Relaxed structures: Na2CoSnO4

Biaxial strain was applied to Na2CoSnO4 in the (001) plane. Positive strain is tensile. Indices refer to the conventional cell of the ordered crystal (C2/m). The atoms and the rest of the lattice relaxed, so that the only stress is the imposed one.

Na2CoSnO4 (C2/m), spin-polarized, relaxed in r2SCAN:
{"group": "C2/m", "cell": {"a": 10.81, "b": 3.114, "c": 5.461, "beta": 99.85}, "sites": [["Co", "2b", 0, 0.5, 0], ["Na", "4i", 0.2451, 0, 0.2355], ["O", "4i", 0.0999, 0, 0.8571], ["O", "4i", 0.1075, 0.5, 0.3836], ["Sn", "2c", 0, 0, 0.5]]}

Na2CoSnO4 (C2/m), -2% biaxial strain in the (001) plane, spin-polarized, relaxed in r2SCAN:
{"group": "C2/m", "cell": {"a": 10.596, "b": 3.05, "c": 5.527, "beta": 99.61}, "sites": [["Co", "2b", 0, 0.5, 0], ["Na", "4i", 0.2446, 0, 0.2335], ["O", "4i", 0.1002, 0, 0.8556], ["O", "4i", 0.1101, 0.5, 0.385], ["Sn", "2c", 0, 0, 0.5]]}

Na2CoSnO4 (C2/m), -2% biaxial strain in the (001) plane, spin-polarized, relaxed in PBE:
{"group": "C2/m", "cell": {"a": 10.768, "b": 3.083, "c": 5.607, "beta": 99.5}, "sites": [["Co", "2b", 0, 0.5, 0], ["Na", "4i", 0.2448, 0, 0.2336], ["O", "4i", 0.0992, 0, 0.856], ["O", "4i", 0.1101, 0.5, 0.3843], ["Sn", "2c", 0, 0, 0.5]]}

Na2CoSnO4 (C2/m), -1% biaxial strain in the (001) plane, spin-polarized, relaxed in r2SCAN:
{"group": "C2/m", "cell": {"a": 10.704, "b": 3.082, "c": 5.493, "beta": 99.71}, "sites": [["Co", "2b", 0, 0.5, 0], ["Na", "4i", 0.2449, 0, 0.2345], ["O", "4i", 0.1, 0, 0.8563], ["O", "4i", 0.1088, 0.5, 0.3842], ["Sn", "2c", 0, 0, 0.5]]}

Na2CoSnO4 (C2/m), -1% biaxial strain in the (001) plane, spin-polarized, relaxed in PBE:
{"group": "C2/m", "cell": {"a": 10.878, "b": 3.115, "c": 5.573, "beta": 99.65}, "sites": [["Co", "2b", 0, 0.5, 0], ["Na", "4i", 0.2449, 0, 0.2347], ["O", "4i", 0.0991, 0, 0.8569], ["O", "4i", 0.1088, 0.5, 0.3836], ["Sn", "2c", 0, 0, 0.5]]}

Na2CoSnO4 (C2/m), +1% biaxial strain in the (001) plane, spin-polarized, relaxed in r2SCAN:
{"group": "C2/m", "cell": {"a": 10.92, "b": 3.144, "c": 5.431, "beta": 100.04}, "sites": [["Co", "2b", 0, 0.5, 0], ["Na", "4i", 0.2454, 0, 0.2363], ["O", "4i", 0.0998, 0, 0.8579], ["O", "4i", 0.1063, 0.5, 0.3831], ["Sn", "2c", 0, 0, 0.5]]}

Na2CoSnO4 (C2/m), +1% biaxial strain in the (001) plane, spin-polarized, relaxed in PBE:
{"group": "C2/m", "cell": {"a": 11.097, "b": 3.178, "c": 5.511, "beta": 100.09}, "sites": [["Co", "2b", 0, 0.5, 0], ["Na", "4i", 0.2452, 0, 0.2366], ["O", "4i", 0.0988, 0, 0.8589], ["O", "4i", 0.1063, 0.5, 0.3827], ["Sn", "2c", 0, 0, 0.5]]}

Na2CoSnO4 (C2/m), +2% biaxial strain in the (001) plane, spin-polarized, relaxed in r2SCAN:
{"group": "C2/m", "cell": {"a": 11.028, "b": 3.175, "c": 5.402, "beta": 100.28}, "sites": [["Co", "2b", 0, 0.5, 0], ["Na", "4i", 0.2456, 0, 0.2371], ["O", "4i", 0.0996, 0, 0.8588], ["O", "4i", 0.105, 0.5, 0.3826], ["Sn", "2c", 0, 0, 0.5]]}

Na2CoSnO4 (C2/m), +2% biaxial strain in the (001) plane, spin-polarized, relaxed in PBE:
{"group": "C2/m", "cell": {"a": 11.207, "b": 3.209, "c": 5.482, "beta": 100.38}, "sites": [["Co", "2b", 0, 0.5, 0], ["Na", "4i", 0.2453, 0, 0.2374], ["O", "4i", 0.0987, 0, 0.86], ["O", "4i", 0.105, 0.5, 0.3824], ["Sn", "2c", 0, 0, 0.5]]}

Na2CoSnO4 (C2/m), +2% biaxial strain in the (001) plane, other dimensions held, spin-polarized, relaxed in r2SCAN:
{"group": "C2/m", "cell": {"a": 11.028, "b": 3.175, "c": 5.462, "beta": 100.04}, "sites": [["Co", "2b", 0, 0.5, 0], ["Na", "4i", 0.2455, 0, 0.237], ["O", "4i", 0.0987, 0, 0.857], ["O", "4i", 0.105, 0.5, 0.383], ["Sn", "2c", 0, 0, 0.5]]}

Na2CoSnO4 (C2/m), +2% biaxial strain in the (001) plane, other dimensions held, spin-polarized, relaxed in PBE:
{"group": "C2/m", "cell": {"a": 11.207, "b": 3.209, "c": 5.544, "beta": 100.03}, "sites": [["Co", "2b", 0, 0.5, 0], ["Na", "4i", 0.2453, 0, 0.2374], ["O", "4i", 0.0976, 0, 0.858], ["O", "4i", 0.1051, 0.5, 0.3827], ["Sn", "2c", 0, 0, 0.5]]}
